Relaxed structures: GaInSb2

Films of GaInSb2 with (11-20) faces were cut to different thicknesses. Each has the bulk's composition, and bare surfaces. The in-plane lattice was held at the bulk's, and all atoms relaxed.

GaInSb2 (P3m1), relaxed in LDA (GPAW):
{"group": "P3m1", "cell": {"a": 4.392, "c": 7.262}, "sites": [["Ga", "1b", "1/3", "2/3", 0.4994], ["In", "1a", 0, 0, 0.0031], ["Sb", "1a", 0, 0, 0.3863], ["Sb", "1b", "1/3", "2/3", 0.8611]]}

The (11-20) surface of GaInSb2 (P3m1), 4.4 Å film, relaxed in LDA (GPAW):
8
Lattice="7.2614 0 0 0 7.6078 0 0 0 15.2049" pbc="T T F"
Sb 1.144 3.939 6.111
Sb 4.591 6.225 6.34
Ga 3.463 4.066 7.241
In 7.143 6.057 7.356
In 7.143 2.253 7.849
Ga 3.463 0.262 7.964
Sb 4.591 2.421 8.864
Sb 1.144 0.136 9.094

The (11-20) surface of GaInSb2 (P3m1), 6.6 Å film, relaxed in LDA (GPAW):
12
Lattice="7.2614 0 0 0 7.6078 0 0 0 17.4098" pbc="T T F"
Sb 1.056 3.604 6.187
Sb 4.455 6.483 6.346
In 7.11 5.963 6.912
Ga 3.434 4.191 7.03
Sb 1.125 0.069 8.705
Sb 4.582 2.489 8.705
In 0.153 2.73 8.705
Ga 3.788 7.484 8.705
Ga 3.434 4.191 10.379
In 7.11 5.963 10.497
Sb 4.455 6.483 11.064
Sb 1.056 3.604 11.223

The (11-20) surface of GaInSb2 (P3m1), 8.8 Å film, relaxed in LDA (GPAW):
16
Lattice="7.2614 0 0 0 7.6078 0 0 0 19.6147" pbc="T T F"
Sb 1.045 3.663 6.093
Sb 4.454 6.438 6.438
Ga 3.368 4.18 7.098
In 7.088 5.92 7.056
In 0.091 2.65 8.514
Sb 4.549 2.501 8.714
Ga 3.736 7.561 8.705
Sb 1.088 0.055 8.776
Sb 1.088 3.859 10.839
Ga 3.736 3.757 10.91
Sb 4.549 6.304 10.901
In 0.091 6.453 11.101
Ga 3.368 0.376 12.516
In 7.088 2.116 12.558
Sb 4.454 2.634 13.177
Sb 1.045 7.467 13.522
